Computed properties of TiFePt3Ni3 (P-4m2)

This crystal was modelled from MnFePt3Ni3 (P-4m2; itself made from Ni3Fe by substitution) by replacing Mn by Co, then replacing Co by Ti.

The geometry is from PBE (Quantum ESPRESSO, 45 Ry cutoff) under symmetry constraints. Values from the machine-learned potential MACE-MPA-0 follow a separate relaxation.

Computing times, on virtual CPUs of a shared server
Method | k-points | One run
PBE (Quantum ESPRESSO) | 10×10×5 | 5.6 min on 8 CPUs
MACE-MPA-0 | n/a | under 1 s on 1 CPU
One run is the wall time to compute the 8-atom cell from scratch, at fixed geometry with those k-points, plus any analysis of its bands, orbitals and charges, which differs between methods.

The density of states is a broadened average over interpolated bands, and can be 20% or more from the value at the Fermi level itself. The spins were started parallel, and another order may lie lower.

The crystal is tetragonal, P-4m2 (No. 115), with a = 3.774 Å, c = 7.515 Å. Its sites are Ti 1a (0, 0, 0); Fe 1d (0, 0, 1/2); Ni 2g (0, 1/2, 0.262), 1c (1/2, 1/2, 1/2); Pt 1b (1/2, 1/2, 0), 2g (1/2, 0, 0.263).

Property | Method and value
Formation energy (eV/atom) | PBE gives −0.463, MACE-MPA-0 gives −0.462
Spin moment per atom (μB) | PBE gives 0.66
Volume per atom (Å³) | PBE gives 13.38, MACE-MPA-0 gives 13.45
Bulk modulus (GPa) | MACE-MPA-0 gives 222
Density of states at E_F (states/eV per atom) | PBE gives 0.53

It has no band gap in PBE, and the states at the Fermi level are mainly Ni d and Pt d.

At 0 K, MACE-MPA-0 finds no imaginary vibration in a supercell of 32 atoms.